Crystal record: LiGaTi2O6 (P4/mmm)

The starting structure is that of PbZrO3 (Pm-3m), with Zr replaced by Ti and Pb replaced by equal parts of Li and Ga in one ordered arrangement.

PBE: plane-wave DFT (VASP), gave the structure
SevenNet-0: machine-learned potential, relaxed for itself
r2SCAN: meta-GGA DFT (VASP), at the PBE geometry

Computing times, on virtual CPUs of a shared server
Method | k-points | One run
PBE (VASP) | 8×8×4 | 3 min on 2 CPUs
r2SCAN (VASP) | 8×8×4 | 3.6 min on 6 CPUs
SevenNet-0 | n/a | under 1 s on 1 CPU
One run is the wall time to compute the 10-atom cell from scratch, at fixed geometry with those k-points, plus any analysis of its bands, orbitals and charges, which differs between methods.

A machine-learned potential finds that this structure, once disturbed, distorts and gains at least 452 meV per atom. The density of states is a broadened average over interpolated bands, and can be 20% or more from the value at the Fermi level itself.

The crystal is tetragonal (P4/mmm). Its primitive cell in extended XYZ format, in Å:
10
Lattice="3.8623 0 0 0 3.8623 0 0 0 7.6278" pbc="T T T"
Li 1.931 1.931 3.814
O 0 0 0
O 0 1.931 5.922
O 1.931 0 5.922
O 0 0 3.814
O 0 1.931 1.706
O 1.931 0 1.706
Ti 0 0 5.725
Ti 0 0 1.903
Ga 1.931 1.931 0

At 0 K, SevenNet-0 finds it unstable, with imaginary vibration at the zone centre (down to 284i cm⁻¹).

Method | Formation energy (eV/atom) | Volume per atom (Å³) | Density of states at E_F (states/eV per atom)
PBE | −2.084 | 11.38 | 0.33
SevenNet-0 | −2.138 | 11.36 | n/a
r2SCAN | n/a | n/a | 0.25

It has no band gap in PBE, and the states at the Fermi level are mainly O p.